Relaxed structures: YCr4Cu3O12

In YCr4Cu3O12, one Cr atom in 8 was replaced by Mn or W. All runs used one cell of 40 atoms, in which the atoms and the lattice relaxed.

Mn substituting for Cr in YCr4Cu3O12 (Im-3), 1 in 8, spin-polarized, relaxed in PBEsol:
{"group": "R-3", "cell": {"a": 10.181, "c": 12.444}, "sites": [["Cr", "3a", 0, 0, 0], ["Cr", "9d", 0, 0.5, 0.5], ["Cr", "9e", 0, 0.5, 0], ["Cu", "18f", 0.0002, 0.5008, 0.2495], ["Mn", "3b", 0, 0, 0.5], ["O", "18f", 0.0174, 0.8615, 0.4079], ["O", "18f", 0.0194, 0.8603, 0.9091], ["O", "18f", 0.0394, 0.7798, 0.71], ["O", "18f", 0.0401, 0.7819, 0.2103], ["Y", "6c", 0, 0, 0.2524]]}

W substituting for Cr in YCr4Cu3O12 (Im-3), 1 in 8, spin-polarized, relaxed in r2SCAN (doubtful):
{"group": "R-3", "cell": {"a": 10.317, "c": 12.687}, "sites": [["Cr", "3a", 0, 0, 0], ["Cr", "9d", 0, 0.5, 0.5], ["Cr", "9e", 0, 0.5, 0], ["Cu", "18f", 0.006, 0.5031, 0.7484], ["O", "18f", 0.0176, 0.8594, 0.4116], ["O", "18f", 0.0205, 0.8618, 0.909], ["O", "18f", 0.0407, 0.7836, 0.2088], ["O", "18f", 0.0417, 0.7838, 0.7093], ["W", "3b", 0, 0, 0.5], ["Y", "6c", 0, 0, 0.2376]]}

W substituting for Cr in YCr4Cu3O12 (Im-3), 1 in 8, spin-polarized, relaxed in PBEsol:
{"group": "R-3", "cell": {"a": 10.246, "c": 12.615}, "sites": [["Cr", "3a", 0, 0, 0], ["Cr", "9d", 0, 0.5, 0.5], ["Cr", "9e", 0, 0.5, 0], ["Cu", "18f", 0.0053, 0.5028, 0.7484], ["O", "18f", 0.0184, 0.8585, 0.4106], ["O", "18f", 0.0209, 0.8627, 0.9088], ["O", "18f", 0.0404, 0.7841, 0.7098], ["O", "18f", 0.0407, 0.7837, 0.2098], ["W", "3b", 0, 0, 0.5], ["Y", "6c", 0, 0, 0.2383]]}
